Relaxed structures: Al5N2As3

In Al5N2As3, every As atom was replaced by P or Sb. Each began in the structure of Al5N2As3, and the atoms and the lattice relaxed within its symmetry.

Al5N2As3 (Imm2), relaxed in BEEF-vdW (VASP):
{"group": "Imm2", "cell": {"a": 3.653, "b": 18.429, "c": 5.151}, "sites": [["Al", "2a", 0, 0, 0.9408], ["Al", "4d", 0, 0.1768, 0.9604], ["Al", "4d", 0, 0.4017, 0.0631], ["As", "2b", 0, 0.5, 0.7479], ["As", "4d", 0, 0.2998, 0.7584], ["N", "4d", 0, 0.091, 0.7488]]}

Al5N2P3 (Imm2), relaxed in r2SCAN (our DFT code):
{"group": "Imm2", "cell": {"a": 3.543, "b": 17.834, "c": 4.99}, "sites": [["Al", "2a", 0, 0, 0.9504], ["Al", "4d", 0, 0.1808, 0.9666], ["Al", "4d", 0, 0.4009, 0.0538], ["N", "4d", 0, 0.0926, 0.7491], ["P", "2b", 0, 0.5, 0.7494], ["P", "4d", 0, 0.3003, 0.7556]]}

Al5N2P3 (Imm2), relaxed in PBEsol (our DFT code):
{"group": "Imm2", "cell": {"a": 3.537, "b": 17.841, "c": 4.977}, "sites": [["Al", "2b", 0, 0.5, 0.0512], ["Al", "4d", 0, 0.0991, 0.9451], ["Al", "4d", 0, 0.3198, 0.0335], ["N", "4d", 0, 0.4076, 0.2526], ["P", "2a", 0, 0, 0.2512], ["P", "4d", 0, 0.2002, 0.2426]]}

Al5N2P3 (Imm2), relaxed in BEEF-vdW (VASP):
{"group": "Imm2", "cell": {"a": 3.563, "b": 17.931, "c": 5.022}, "sites": [["Al", "2a", 0, 0, 0.0484], ["Al", "4d", 0, 0.1812, 0.0328], ["Al", "4d", 0, 0.4008, 0.9474], ["N", "4d", 0, 0.0927, 0.2506], ["P", "2b", 0, 0.5, 0.2504], ["P", "4d", 0, 0.3002, 0.2447]]}

Al5N2P3 (Imm2), relaxed in HSE06 (our DFT code):
{"group": "Imm2", "cell": {"a": 3.538, "b": 17.817, "c": 4.982}, "sites": [["Al", "2b", 0, 0.5, 0.0504], ["Al", "4d", 0, 0.0992, 0.9458], ["Al", "4d", 0, 0.3195, 0.0334], ["N", "4d", 0, 0.4075, 0.2513], ["P", "2a", 0, 0, 0.2507], ["P", "4d", 0, 0.1999, 0.244]]}

Al5N2Sb3 (Imm2), relaxed in PBEsol (our DFT code) (doubtful: two programs disagree under PBEsol):
{"group": "Imm2", "cell": {"a": 3.63, "b": 19.214, "c": 5.543}, "sites": [["Al", "2a", 0, 0, 0.0991], ["Al", "4d", 0, 0.1699, 0.0602], ["Al", "4d", 0, 0.4052, 0.9085], ["N", "4d", 0, 0.0889, 0.2547], ["Sb", "2b", 0, 0.5, 0.2531], ["Sb", "4d", 0, 0.3004, 0.2254]]}

Al5N2Sb3 (Imm2), relaxed in BEEF-vdW (VASP):
{"group": "Imm2", "cell": {"a": 3.768, "b": 19.373, "c": 5.531}, "sites": [["Al", "2a", 0, 0, 0.9097], ["Al", "4d", 0, 0.169, 0.9434], ["Al", "4d", 0, 0.4035, 0.0898], ["N", "4d", 0, 0.088, 0.7469], ["Sb", "2b", 0, 0.5, 0.748], ["Sb", "4d", 0, 0.3, 0.7661]]}

Al5N2Sb3 (Imm2), relaxed in HSE06 (our DFT code):
{"group": "Imm2", "cell": {"a": 3.772, "b": 19.159, "c": 5.397}, "sites": [["Al", "2b", 0, 0.5, 0.9141], ["Al", "4d", 0, 0.0964, 0.0876], ["Al", "4d", 0, 0.3312, 0.9464], ["N", "4d", 0, 0.412, 0.746], ["Sb", "2a", 0, 0, 0.745], ["Sb", "4d", 0, 0.2004, 0.7655]]}

Al5N2P3 (Imm2), held on the lattice of Al5N2As3, relaxed in r2SCAN (our DFT code):
{"group": "Imm2", "cell": {"a": 3.625, "b": 18.251, "c": 5.09}, "sites": [["Al", "2b", 0, 0.5, 0.9514], ["Al", "4d", 0, 0.099, 0.0519], ["Al", "4d", 0, 0.3191, 0.967], ["N", "4d", 0, 0.4073, 0.7519], ["P", "2a", 0, 0, 0.7497], ["P", "4d", 0, 0.1993, 0.7536]]}

Al5N2P3 (Imm2), held on the lattice of Al5N2As3, relaxed in PBEsol (our DFT code):
{"group": "Imm2", "cell": {"a": 3.609, "b": 18.267, "c": 5.087}, "sites": [["Al", "2a", 0, 0, 0.95], ["Al", "4d", 0, 0.1805, 0.9666], ["Al", "4d", 0, 0.401, 0.053], ["N", "4d", 0, 0.0925, 0.7505], ["P", "2b", 0, 0.5, 0.7494], ["P", "4d", 0, 0.3003, 0.7553]]}

Al5N2P3 (Imm2), held on the lattice of Al5N2As3, relaxed in BEEF-vdW (VASP):
{"group": "Imm2", "cell": {"a": 3.654, "b": 18.431, "c": 5.15}, "sites": [["Al", "2b", 0, 0.5, 0.9529], ["Al", "4d", 0, 0.099, 0.0498], ["Al", "4d", 0, 0.3187, 0.9677], ["N", "4d", 0, 0.4071, 0.7528], ["P", "2a", 0, 0, 0.7499], ["P", "4d", 0, 0.1994, 0.7532]]}

Al5N2P3 (Imm2), held on the lattice of Al5N2As3, relaxed in HSE06 (our DFT code):
{"group": "Imm2", "cell": {"a": 3.626, "b": 18.248, "c": 5.078}, "sites": [["Al", "2b", 0, 0.5, 0.9507], ["Al", "4d", 0, 0.099, 0.0524], ["Al", "4d", 0, 0.3194, 0.9669], ["N", "4d", 0, 0.4073, 0.7517], ["P", "2a", 0, 0, 0.7496], ["P", "4d", 0, 0.1995, 0.7538]]}
